Relaxed structures: ZnHgSeTe

One point defect at a time was put into ZnHgSeTe: Te-on-Se antisite; Hg vacancy; Hg interstitial. The perfect cell has 28 atoms. Its lattice was held, and the atoms relaxed.

A neutral Te-on-Se antisite in ZnHgSeTe (R3m), 28-atom cell, relaxed in PBE (VASP):
{"group": "R3", "cell": {"a": 11.581, "c": 21.74}, "sites": [["Hg", "3a", 0, 0, 0.7848], ["Hg", "9b", 0.0502, 0.8113, 0.4459], ["Hg", "9b", 0.1437, 0.4302, 0.7771], ["Se", "9b", 0.0462, 0.8112, 0.3225], ["Se", "9b", 0.1434, 0.432, 0.6543], ["Te", "3a", 0, 0, 0.1681], ["Te", "3a", 0, 0, 0.6559], ["Te", "9b", 0.0494, 0.8076, 0.8355], ["Te", "9b", 0.1421, 0.4258, 0.1673], ["Zn", "3a", 0, 0, 0.2912], ["Zn", "9b", 0.0465, 0.8075, 0.9575], ["Zn", "9b", 0.1333, 0.4162, 0.2899]]}

A neutral Hg vacancy in ZnHgSeTe (R3m), 28-atom cell, relaxed in PBE (VASP):
{"group": "R3", "cell": {"a": 11.581, "c": 21.74}, "sites": [["Hg", "9b", 0.0567, 0.8034, 0.4458], ["Hg", "9b", 0.1476, 0.4125, 0.7813], ["Se", "3a", 0, 0, 0.6629], ["Se", "9b", 0.0474, 0.8071, 0.3208], ["Se", "9b", 0.1421, 0.4244, 0.6564], ["Te", "3a", 0, 0, 0.1662], ["Te", "9b", 0.0351, 0.8423, 0.8328], ["Te", "9b", 0.1464, 0.4247, 0.1665], ["Zn", "3a", 0, 0, 0.2915], ["Zn", "9b", 0.0474, 0.81, 0.9557], ["Zn", "9b", 0.1528, 0.444, 0.2911]]}

A neutral Hg interstitial in ZnHgSeTe (R3m), 28-atom cell, relaxed in PBE (VASP):
{"group": "R3", "cell": {"a": 11.581, "c": 21.74}, "sites": [["Hg", "3a", 0, 0, 0.6471], ["Hg", "3a", 0, 0, 0.8189], ["Hg", "9b", 0.0346, 0.8133, 0.3073], ["Hg", "9b", 0.1376, 0.4247, 0.6349], ["Se", "3a", 0, 0, 0.5213], ["Se", "9b", 0.0369, 0.8115, 0.1831], ["Se", "9b", 0.1051, 0.3811, 0.5157], ["Te", "3a", 0, 0, 0.021], ["Te", "9b", 0.0471, 0.8024, 0.6942], ["Te", "9b", 0.1363, 0.4281, 0.0324], ["Zn", "3a", 0, 0, 0.1452], ["Zn", "9b", 0.0432, 0.5392, 0.4762], ["Zn", "9b", 0.175, 0.431, 0.1543]]}
